Relaxed structures: Ga4PAs3

In Ga4PAs3, every Ga atom was replaced by Al or In. Each began in the structure of Ga4PAs3, and the atoms and the lattice relaxed within its symmetry.

Ga4PAs3 (Pc), relaxed in PBEsol (VASP):
{"group": "Pc", "cell": {"a": 6.861, "b": 7.925, "c": 6.86, "beta": 109.42}, "sites": [["As", "2a", 0.1252, 0.3728, 0.3753], ["As", "2a", 0.1254, 0.123, 0.8749], ["As", "2a", 0.6247, 0.3733, 0.875], ["Ga", "2a", 0.0016, 0.3748, 0.9998], ["Ga", "2a", 0.5028, 0.3678, 0.4959], ["Ga", "2a", 0.5049, 0.1185, 0.0067], ["Ga", "2a", 0.9905, 0.1245, 0.4976], ["P", "2a", 0.6249, 0.1227, 0.3749]]}

Ga4PAs3 (Pc), relaxed in r2SCAN+rVV10 (VASP):
{"group": "Pc", "cell": {"a": 6.851, "b": 7.913, "c": 6.848, "beta": 109.43}, "sites": [["As", "2a", 0.1248, 0.3734, 0.3761], ["As", "2a", 0.1258, 0.123, 0.8764], ["As", "2a", 0.624, 0.3725, 0.8735], ["Ga", "2a", 0.0006, 0.3745, 0.0009], ["Ga", "2a", 0.5019, 0.3689, 0.4941], ["Ga", "2a", 0.5052, 0.1172, 0.0055], ["Ga", "2a", 0.992, 0.1247, 0.4994], ["P", "2a", 0.6256, 0.1237, 0.3741]]}

Ga4PAs3 (Pc), relaxed in LDA (CP2K):
{"group": "Pc", "cell": {"a": 6.815, "b": 7.873, "c": 6.814, "beta": 109.42}, "sites": [["As", "2a", 0.1252, 0.123, 0.8747], ["As", "2a", 0.1253, 0.3729, 0.3753], ["As", "2a", 0.6249, 0.3732, 0.8751], ["Ga", "2a", 0.0017, 0.3746, 0.9998], ["Ga", "2a", 0.5029, 0.3681, 0.4961], ["Ga", "2a", 0.5046, 0.1184, 0.0066], ["Ga", "2a", 0.9906, 0.1245, 0.4974], ["P", "2a", 0.6248, 0.1228, 0.3749]]}

Al4PAs3 (Pc), relaxed in PBEsol (VASP):
{"group": "Pc", "cell": {"a": 6.891, "b": 7.96, "c": 6.89, "beta": 109.44}, "sites": [["Al", "2a", 0.0013, 0.3747, 0.9996], ["Al", "2a", 0.5029, 0.3685, 0.4962], ["Al", "2a", 0.5047, 0.1188, 0.0064], ["Al", "2a", 0.991, 0.1245, 0.4978], ["As", "2a", 0.1254, 0.3729, 0.3754], ["As", "2a", 0.1257, 0.123, 0.875], ["As", "2a", 0.6243, 0.3732, 0.875], ["P", "2a", 0.6246, 0.1228, 0.3748]]}

Al4PAs3 (Pc), relaxed in r2SCAN+rVV10 (VASP):
{"group": "Pc", "cell": {"a": 6.874, "b": 7.941, "c": 6.874, "beta": 109.44}, "sites": [["Al", "2a", 0.0014, 0.3747, 0.9993], ["Al", "2a", 0.5028, 0.3689, 0.4965], ["Al", "2a", 0.5045, 0.1191, 0.0066], ["Al", "2a", 0.9913, 0.1246, 0.4975], ["As", "2a", 0.1254, 0.373, 0.375], ["As", "2a", 0.1255, 0.1231, 0.8747], ["As", "2a", 0.6245, 0.3732, 0.8751], ["P", "2a", 0.6246, 0.1229, 0.3752]]}

Al4PAs3 (Pc), relaxed in LDA (CP2K):
{"group": "Pc", "cell": {"a": 6.833, "b": 7.893, "c": 6.832, "beta": 109.44}, "sites": [["Al", "2a", 0.0014, 0.3747, 0.9997], ["Al", "2a", 0.5027, 0.3687, 0.4963], ["Al", "2a", 0.5044, 0.1191, 0.006], ["Al", "2a", 0.9915, 0.1245, 0.4979], ["As", "2a", 0.1253, 0.373, 0.3753], ["As", "2a", 0.1255, 0.1231, 0.8749], ["As", "2a", 0.6246, 0.3733, 0.875], ["P", "2a", 0.6247, 0.1228, 0.3749]]}

In4PAs3 (Pc), relaxed in PBEsol (VASP):
{"group": "Pc", "cell": {"a": 7.397, "b": 8.54, "c": 7.391, "beta": 109.43}, "sites": [["As", "2a", 0.1256, 0.3729, 0.3755], ["As", "2a", 0.1259, 0.1232, 0.875], ["As", "2a", 0.6243, 0.3734, 0.875], ["In", "2a", 0.0011, 0.3748, 0.9995], ["In", "2a", 0.5028, 0.3687, 0.4964], ["In", "2a", 0.5044, 0.1193, 0.0059], ["In", "2a", 0.9913, 0.1245, 0.4979], ["P", "2a", 0.6247, 0.1229, 0.3747]]}

In4PAs3 (Pc), relaxed in LDA (CP2K):
{"group": "Pc", "cell": {"a": 7.343, "b": 8.48, "c": 7.338, "beta": 109.43}, "sites": [["As", "2a", 0.1255, 0.373, 0.3755], ["As", "2a", 0.1259, 0.1232, 0.8749], ["As", "2a", 0.6243, 0.3735, 0.875], ["In", "2a", 0.0011, 0.3748, 0.9995], ["In", "2a", 0.5027, 0.3689, 0.4965], ["In", "2a", 0.5043, 0.1195, 0.0059], ["In", "2a", 0.9916, 0.1245, 0.4979], ["P", "2a", 0.6247, 0.1228, 0.3748]]}

Al4PAs3 (Pc), held on the lattice of Ga4PAs3, relaxed in PBEsol (VASP):
{"group": "Pc", "cell": {"a": 6.861, "b": 7.925, "c": 6.86, "beta": 109.42}, "sites": [["Al", "2a", 0.0013, 0.3747, 0.9996], ["Al", "2a", 0.5029, 0.3685, 0.4962], ["Al", "2a", 0.5047, 0.1188, 0.0064], ["Al", "2a", 0.991, 0.1245, 0.4978], ["As", "2a", 0.1255, 0.3728, 0.3754], ["As", "2a", 0.1258, 0.123, 0.8749], ["As", "2a", 0.6243, 0.3732, 0.875], ["P", "2a", 0.6246, 0.1228, 0.3747]]}

Al4PAs3 (Pc), held on the lattice of Ga4PAs3, relaxed in LDA (CP2K):
{"group": "Pc", "cell": {"a": 6.815, "b": 7.873, "c": 6.814, "beta": 109.42}, "sites": [["Al", "2a", 0.0014, 0.3747, 0.9997], ["Al", "2a", 0.5027, 0.3687, 0.4963], ["Al", "2a", 0.5044, 0.1191, 0.006], ["Al", "2a", 0.9915, 0.1245, 0.4979], ["As", "2a", 0.1254, 0.373, 0.3753], ["As", "2a", 0.1255, 0.1231, 0.8749], ["As", "2a", 0.6245, 0.3733, 0.875], ["P", "2a", 0.6247, 0.1228, 0.3748]]}
